Tetragonal CaPd2PAs from first principles

The starting structure is a calculated one from the Open Quantum Materials Database.

How was it computed?
We optimised the atoms and lattice with plane-wave r2SCAN in our DFT code, keeping the symmetry. For comparison we relaxed it with PBEsol (our DFT code).

Computing times, on virtual CPUs of a shared AMD EPYC server
Method | k-points | One run
r2SCAN (our DFT code) | 10×10×10 | 78 s on 1 CPU
PBEsol (our DFT code) | 10×10×10 | 40 s on 1 CPU
r2SCAN+rVV10 (VASP) | 10×10×10 | not given
r2SCAN-L (VASP) | 10×10×10 | not given
HSE06 (our DFT code) | 8×8×8 | 60 s on 6 CPUs
HISS (our DFT code) | 8×8×8 | 64 s on 6 CPUs
RPA@r2SCAN (VASP) | n/a | not given
PBEsol+DMFT (w2dynamics) | 12×12×12 | not given
One run is the wall time to compute the 5-atom cell from scratch, at fixed geometry with those k-points, plus any analysis of its bands, orbitals and charges, which differs between methods. The RPA's time for a cell covers about twenty starts of its program, on the primitive cell and several k-meshes, which count as one run. DMFT's k-points and times are for primitive cells, which can have fewer atoms, and one run covers its bands and all the iterations of its loop.

The formation energy's elemental references include orthorhombic P. The plasma energy is the unscreened one, from the bands' slopes on the Fermi surface, which was sampled on a fine grid of its own, and not on the k-mesh. It is not the plasmon's energy, which is shifted by transitions between bands. Among metals that have been measured, Drude fits to optical data mostly come within 10% of such values for simple and noble metals. They are up to about 40% lower for transition metals and their compounds, and lower still for strongly correlated ones. The mean over directions is a root mean square. The resistivity is only the part that phonons cause in a perfect, ordered crystal, by the Boltzmann equation with harmonic phonons and no thermal expansion. In tests, half of 74 compounds measured 1.1 to 2 times r2SCAN's value, or 1.2 to 2.1 times PBEsol's, in part from their defects. A quarter measured more, carbides often several times as much, and a few about a third less than was computed. The mean over directions is the inverse of the mean conductivity, and is near a polycrystal's value.

Where are the atoms?
The crystal is tetragonal (I4mm). Its primitive cell in extended XYZ format, in Å:
5
Lattice="0 -4.2118 0 -4.2118 0 0 2.1059 -2.1059 -5.0051" pbc="T T T"
P 0 -4.212 -3.793
Ca -2.106 -2.106 -5.004
As -2.106 -2.106 -1.106
Pd -2.106 -4.212 -2.587
Pd 0 -2.106 -2.587

What does the calculation predict?
Method | Formation energy (eV/atom) | Volume per atom (Å³) | Resistivity from phonons at 300 K (mean over directions), in μΩ cm | Drude plasma energy (mean over directions), in eV
r2SCAN | −0.862 | 17.76 | 24.5 | 4.99
PBEsol | −0.837 | 17.37 | 21.9 | 4.99

It has no band gap in r2SCAN. It has none in HSE06 or HISS either. Dynamical mean-field theory (PBEsol+DMFT in w2dynamics; U = 5.1 eV and J = 0.7 eV on Pd d; a static U of 2 eV on As p and 2 eV on P p) describes the paramagnet at 600 K. Such results depend on U and J, and some true Mott insulators stay metals. The paramagnet is a Fermi liquid. It has a mass enhancement of 1.0 and no large unscreened d moment.

What is known of its stability?
At 0 K, r2SCAN finds no imaginary vibration in a supercell of 135 atoms. The RPA's numerical error is about 5 meV per atom in a crystal with a clear gap and 15 in one without, or at times three times that, so it doesn't resolve smaller differences. In RPA@r2SCAN (VASP), at the r2SCAN geometry, this crystal's formation energy from the elements is −0.777 eV/atom.